Relaxed structures: Sr2HfRuO6

In Sr2HfRuO6, every Hf atom was replaced by Ti, Zr or Sn. Each began in the structure of Sr2HfRuO6, and the atoms and the lattice relaxed within its symmetry.

Sr2TiRuO6 (I4/m), spin-polarized, relaxed in PBE (VASP):
{"group": "I4/m", "cell": {"a": 5.573, "c": 7.919}, "sites": [["O", "4e", 0, 0, 0.2487], ["O", "8h", 0.2266, 0.7293, 0], ["Ru", "2b", 0, 0, 0.5], ["Sr", "4d", 0, 0.5, 0.25], ["Ti", "2a", 0, 0, 0]]}

Sr2TiRuO6 (I4/m), held on the lattice of Sr2HfRuO6, spin-polarized, relaxed in PBE (VASP):
{"group": "I4/m", "cell": {"a": 5.685, "c": 8.131}, "sites": [["O", "4e", 0, 0, 0.2492], ["O", "8h", 0.2296, 0.7324, 0], ["Ru", "2b", 0, 0, 0.5], ["Sr", "4d", 0, 0.5, 0.25], ["Ti", "2a", 0, 0, 0]]}
